Relaxed structures: In2BAlN4

In In2BAlN4, one In atom in 10 (site 2 of 2) was replaced by Zn or Cd. All runs used one cell of 40 atoms, in which the atoms and the lattice relaxed.

Zn substituting for In (site 2 of 2) in In2BAlN4 (I-4), 1 in 10, spin-polarized, relaxed in PBEsol:
{"group": "I-4", "cell": {"a": 10.169, "c": 8.484}, "sites": [["Al", "2c", 0, 0.5, 0.25], ["Al", "8g", 0.1003, 0.1981, 0.7455], ["B", "2a", 0, 0, 0], ["B", "8g", 0.1004, 0.7007, 0.4984], ["In", "2d", 0, 0.5, 0.75], ["In", "8g", 0.0982, 0.1965, 0.257], ["In", "8g", 0.0987, 0.7013, 0.9995], ["N", "8g", 0.0133, 0.355, 0.387], ["N", "8g", 0.0444, 0.8174, 0.6043], ["N", "8g", 0.054, 0.8872, 0.1144], ["N", "8g", 0.0887, 0.3455, 0.8834], ["N", "8g", 0.2149, 0.7508, 0.3844], ["Zn", "2b", 0, 0, 0.5]]}

Cd substituting for In (site 2 of 2) in In2BAlN4 (I-4), 1 in 10, spin-polarized, relaxed in PBEsol:
{"group": "I-4", "cell": {"a": 10.249, "c": 8.457}, "sites": [["Al", "2c", 0, 0.5, 0.25], ["Al", "8g", 0.1, 0.2, 0.7478], ["B", "2a", 0, 0, 0], ["B", "8g", 0.1006, 0.6977, 0.4991], ["Cd", "2b", 0, 0, 0.5], ["In", "2d", 0, 0.5, 0.75], ["In", "8g", 0.0987, 0.1979, 0.2541], ["In", "8g", 0.1008, 0.7013, 0.0007], ["N", "8g", 0.0134, 0.3547, 0.386], ["N", "8g", 0.0475, 0.8071, 0.6127], ["N", "8g", 0.0541, 0.8876, 0.1149], ["N", "8g", 0.0849, 0.3453, 0.8862], ["N", "8g", 0.2137, 0.7517, 0.3849]]}
